FeCoSe (P-3m1)

FeCoSe was derived from FeNiTe (P-3m1) by replacing Te by Se, then replacing Ni by Co.

VASP relaxed the cell in r2SCAN+D3(BJ), with PBE PAW potentials (Fe, Co, Se), a 450 eV cutoff, Gaussian smearing of 0.1 eV. That geometry also served for the hybrid HSE06+D3(BJ) (VASP). A copy was also relaxed with rev-vdW-DF2 (VASP).

Computing times, on virtual CPUs of a shared Intel Xeon server
Method | k-points | One run
r2SCAN+D3(BJ) (VASP) | 12×12×6 | not given
rev-vdW-DF2 (VASP) | 12×12×6 | not given
HSE06+D3(BJ) (VASP) | 10×10×6 | not given
PBEsol+DMFT (w2dynamics) | 10×10×6 | 9.8 min on 8 CPUs
One run is the wall time to compute the 6-atom cell from scratch, at fixed geometry with those k-points, plus any analysis of its bands, orbitals and charges, which differs between methods. HSE06+D3(BJ) (VASP) takes its exact exchange from every second k-point along each axis. DMFT's k-points and times are for primitive cells, which can have fewer atoms, and one run covers its bands and all the iterations of its loop.

r2SCAN+D3(BJ) tends to overstate a metal's moments. Optical values are for the mean permittivity over polarisations, from direct transitions, broadened by 0.1 eV or more, and lack excitons, local fields and phonons. They have a k-mesh of their own (20×20×10), which can leave them a few per cent off. Free electrons have Gaussian fillings of 0.2 eV here, and an assumed damping of 0.1 eV. In tests on known metals, the reflectance of orange or red light was typically 5 points off, but up to 30 in coloured ones such as copper and gold. Where d or f shells are partly filled, semilocal DFT can put their empty levels several eV too low, or make an insulator a metal, and the spectrum is then far off. In tests on known crystals, the index and extinction at 193 nm were typically 0.1 off, and at times 0.6. HSE06+D3(BJ) tends to make a metal's bands too wide and its moments too large, so a GGA is often nearer to measurement. Bulk FeCoSe was computed with parallel spins. At its relaxed geometry under rev-vdW-DF2, the lower of two antiparallel starts ends about 85 meV per magnetic atom higher, and no other order was tried. That test may not hold for r2SCAN+D3(BJ), which finds much larger moments.

The crystal is trigonal (P-3m1). Its primitive cell in extended XYZ format, in Å:
6
Lattice="4.016 0 0 -2.008 3.4779 0 0 0 6.9358" pbc="T T T"
Fe 0 2.319 0.481
Fe 2.008 1.159 6.455
Co 0 0 1.151
Co 0 0 5.785
Se 0 2.319 4.892
Se 2.008 1.159 2.043

Property | r2SCAN+D3(BJ) | HSE06+D3(BJ) | rev-vdW-DF2
Formation energy (eV/atom) | −0.102 | n/a | −0.042
Spin moment per atom (μB) | 1.66 | 1.67 | 1.10
Volume per atom (Å³) | 16.15 | n/a | 15.23
Reflectance at 589 nm (%) | 45.0 | n/a | 55.3
Refractive index at 589 nm | 3.69 | n/a | 3.03
Extinction coefficient at 193 nm | 1.78 | n/a | 1.82

It has no band gap in r2SCAN+D3(BJ), and the states at the Fermi level are mainly Co d and Fe d. It has none in HSE06+D3(BJ) either. Dynamical mean-field theory (PBEsol+DMFT in w2dynamics; U = 7.3 eV and J = 0.88 eV on Co d; U = 6.6 eV and J = 0.82 eV on Fe d; a static U of 3 eV on Se p) describes the paramagnet at 600 K. Such results depend on U and J, and some true Mott insulators stay metals. The paramagnet is a bad metal, in which d electrons of Fe scatter too strongly to form quasiparticles, so it has no mass enhancement. It has unscreened d moments of up to 2.4 μB.